Relaxed structures: V5CrRu4

In V5CrRu4, every Cr atom was replaced by Mo, W or Re. Each began in the structure of V5CrRu4, and the atoms and the lattice relaxed within its symmetry.

V5CrRu4 (P4/mmm), relaxed in PBEsol (our DFT code):
{"group": "P4/mmm", "cell": {"a": 2.94, "c": 14.877}, "sites": [["Cr", "1d", 0.5, 0.5, 0.5], ["Ru", "2h", 0.5, 0.5, 0.1002], ["Ru", "2h", 0.5, 0.5, 0.3029], ["V", "1a", 0, 0, 0], ["V", "2g", 0, 0, 0.2031], ["V", "2g", 0, 0, 0.4079]]}

V5CrRu4 (P4/mmm), relaxed in optPBE-vdW (VASP):
{"group": "P4/mmm", "cell": {"a": 2.978, "c": 15.078}, "sites": [["Cr", "1d", 0.5, 0.5, 0.5], ["Ru", "2h", 0.5, 0.5, 0.1002], ["Ru", "2h", 0.5, 0.5, 0.3029], ["V", "1a", 0, 0, 0], ["V", "2g", 0, 0, 0.2033], ["V", "2g", 0, 0, 0.4082]]}

V5CrRu4 (P4/mmm), relaxed in rev-vdW-DF2 (VASP):
{"group": "P4/mmm", "cell": {"a": 2.957, "c": 14.959}, "sites": [["Cr", "1d", 0.5, 0.5, 0.5], ["Ru", "2h", 0.5, 0.5, 0.1001], ["Ru", "2h", 0.5, 0.5, 0.3029], ["V", "1a", 0, 0, 0], ["V", "2g", 0, 0, 0.2031], ["V", "2g", 0, 0, 0.4081]]}

V5CrRu4 (P4/mmm), relaxed in r2SCAN+rVV10 (our DFT code):
{"group": "P4/mmm", "cell": {"a": 2.95, "c": 14.913}, "sites": [["Cr", "1d", 0.5, 0.5, 0.5], ["Ru", "2h", 0.5, 0.5, 0.1002], ["Ru", "2h", 0.5, 0.5, 0.3024], ["V", "1a", 0, 0, 0], ["V", "2g", 0, 0, 0.2032], ["V", "2g", 0, 0, 0.4078]]}

V5CrRu4 (P4/mmm), relaxed in HSE06 (our DFT code):
{"group": "P4/mmm", "cell": {"a": 2.941, "c": 14.865}, "sites": [["Cr", "1d", 0.5, 0.5, 0.5], ["Ru", "2h", 0.5, 0.5, 0.1002], ["Ru", "2h", 0.5, 0.5, 0.3007], ["V", "1a", 0, 0, 0], ["V", "2g", 0, 0, 0.204], ["V", "2g", 0, 0, 0.409]]}

V5CrRu4 (P4/mmm), relaxed in optB88-vdW (SIESTA):
{"group": "P4/mmm", "cell": {"a": 2.977, "c": 15.083}, "sites": [["Cr", "1d", 0.5, 0.5, 0.5], ["Ru", "2h", 0.5, 0.5, 0.1002], ["Ru", "2h", 0.5, 0.5, 0.3029], ["V", "1a", 0, 0, 0], ["V", "2g", 0, 0, 0.2035], ["V", "2g", 0, 0, 0.4084]]}

V5MoRu4 (P4/mmm), relaxed in PBEsol (our DFT code):
{"group": "P4/mmm", "cell": {"a": 2.983, "c": 14.93}, "sites": [["Mo", "1d", 0.5, 0.5, 0.5], ["Ru", "2h", 0.5, 0.5, 0.0983], ["Ru", "2h", 0.5, 0.5, 0.2968], ["V", "1a", 0, 0, 0], ["V", "2g", 0, 0, 0.1989], ["V", "2g", 0, 0, 0.4013]]}

V5MoRu4 (P4/mmm), relaxed in optPBE-vdW (VASP):
{"group": "P4/mmm", "cell": {"a": 3.024, "c": 15.121}, "sites": [["Mo", "1d", 0.5, 0.5, 0.5], ["Ru", "2h", 0.5, 0.5, 0.0982], ["Ru", "2h", 0.5, 0.5, 0.2967], ["V", "1a", 0, 0, 0], ["V", "2g", 0, 0, 0.199], ["V", "2g", 0, 0, 0.4012]]}

V5MoRu4 (P4/mmm), relaxed in rev-vdW-DF2 (VASP):
{"group": "P4/mmm", "cell": {"a": 3.001, "c": 15.011}, "sites": [["Mo", "1d", 0.5, 0.5, 0.5], ["Ru", "2h", 0.5, 0.5, 0.0982], ["Ru", "2h", 0.5, 0.5, 0.2967], ["V", "1a", 0, 0, 0], ["V", "2g", 0, 0, 0.1988], ["V", "2g", 0, 0, 0.4011]]}

V5MoRu4 (P4/mmm), relaxed in r2SCAN+rVV10 (our DFT code):
{"group": "P4/mmm", "cell": {"a": 2.993, "c": 14.974}, "sites": [["Mo", "1d", 0.5, 0.5, 0.5], ["Ru", "2h", 0.5, 0.5, 0.0983], ["Ru", "2h", 0.5, 0.5, 0.2965], ["V", "1a", 0, 0, 0], ["V", "2g", 0, 0, 0.199], ["V", "2g", 0, 0, 0.4008]]}

V5WRu4 (P4/mmm), relaxed in PBEsol (our DFT code):
{"group": "P4/mmm", "cell": {"a": 2.988, "c": 14.934}, "sites": [["Ru", "2h", 0.5, 0.5, 0.0982], ["Ru", "2h", 0.5, 0.5, 0.2962], ["V", "1a", 0, 0, 0], ["V", "2g", 0, 0, 0.1982], ["V", "2g", 0, 0, 0.3996], ["W", "1d", 0.5, 0.5, 0.5]]}

V5WRu4 (P4/mmm), relaxed in optPBE-vdW (VASP):
{"group": "P4/mmm", "cell": {"a": 3.028, "c": 15.128}, "sites": [["Ru", "2h", 0.5, 0.5, 0.0981], ["Ru", "2h", 0.5, 0.5, 0.2961], ["V", "1a", 0, 0, 0], ["V", "2g", 0, 0, 0.1983], ["V", "2g", 0, 0, 0.3995], ["W", "1d", 0.5, 0.5, 0.5]]}

V5WRu4 (P4/mmm), relaxed in rev-vdW-DF2 (VASP):
{"group": "P4/mmm", "cell": {"a": 3.005, "c": 15.016}, "sites": [["Ru", "2h", 0.5, 0.5, 0.0982], ["Ru", "2h", 0.5, 0.5, 0.2962], ["V", "1a", 0, 0, 0], ["V", "2g", 0, 0, 0.1982], ["V", "2g", 0, 0, 0.3995], ["W", "1d", 0.5, 0.5, 0.5]]}

V5WRu4 (P4/mmm), relaxed in r2SCAN+rVV10 (our DFT code):
{"group": "P4/mmm", "cell": {"a": 2.996, "c": 14.98}, "sites": [["Ru", "2h", 0.5, 0.5, 0.0982], ["Ru", "2h", 0.5, 0.5, 0.296], ["V", "1a", 0, 0, 0], ["V", "2g", 0, 0, 0.1984], ["V", "2g", 0, 0, 0.3992], ["W", "1d", 0.5, 0.5, 0.5]]}

V5ReRu4 (P4/mmm), relaxed in PBEsol (our DFT code):
{"group": "P4/mmm", "cell": {"a": 2.98, "c": 14.876}, "sites": [["Re", "1d", 0.5, 0.5, 0.5], ["Ru", "2h", 0.5, 0.5, 0.0989], ["Ru", "2h", 0.5, 0.5, 0.2974], ["V", "1a", 0, 0, 0], ["V", "2g", 0, 0, 0.1993], ["V", "2g", 0, 0, 0.4013]]}

V5ReRu4 (P4/mmm), relaxed in optPBE-vdW (VASP):
{"group": "P4/mmm", "cell": {"a": 3.019, "c": 15.073}, "sites": [["Re", "1d", 0.5, 0.5, 0.5], ["Ru", "2h", 0.5, 0.5, 0.0989], ["Ru", "2h", 0.5, 0.5, 0.2972], ["V", "1a", 0, 0, 0], ["V", "2g", 0, 0, 0.1994], ["V", "2g", 0, 0, 0.4013]]}

V5ReRu4 (P4/mmm), relaxed in rev-vdW-DF2 (VASP):
{"group": "P4/mmm", "cell": {"a": 2.997, "c": 14.962}, "sites": [["Re", "1d", 0.5, 0.5, 0.5], ["Ru", "2h", 0.5, 0.5, 0.0989], ["Ru", "2h", 0.5, 0.5, 0.2972], ["V", "1a", 0, 0, 0], ["V", "2g", 0, 0, 0.1992], ["V", "2g", 0, 0, 0.401]]}

V5ReRu4 (P4/mmm), relaxed in r2SCAN+rVV10 (our DFT code):
{"group": "P4/mmm", "cell": {"a": 2.988, "c": 14.923}, "sites": [["Re", "1d", 0.5, 0.5, 0.5], ["Ru", "2h", 0.5, 0.5, 0.099], ["Ru", "2h", 0.5, 0.5, 0.2973], ["V", "1a", 0, 0, 0], ["V", "2g", 0, 0, 0.1994], ["V", "2g", 0, 0, 0.4012]]}

V5ReRu4 (P4/mmm), relaxed in HSE06 (our DFT code):
{"group": "P4/mmm", "cell": {"a": 2.981, "c": 14.87}, "sites": [["Re", "1d", 0.5, 0.5, 0.5], ["Ru", "2h", 0.5, 0.5, 0.099], ["Ru", "2h", 0.5, 0.5, 0.2961], ["V", "1a", 0, 0, 0], ["V", "2g", 0, 0, 0.1995], ["V", "2g", 0, 0, 0.4013]]}

V5ReRu4 (P4/mmm), relaxed in optB88-vdW (SIESTA):
{"group": "P4/mmm", "cell": {"a": 3.019, "c": 15.067}, "sites": [["Re", "1d", 0.5, 0.5, 0.5], ["Ru", "2h", 0.5, 0.5, 0.0989], ["Ru", "2h", 0.5, 0.5, 0.2971], ["V", "1a", 0, 0, 0], ["V", "2g", 0, 0, 0.1996], ["V", "2g", 0, 0, 0.4015]]}
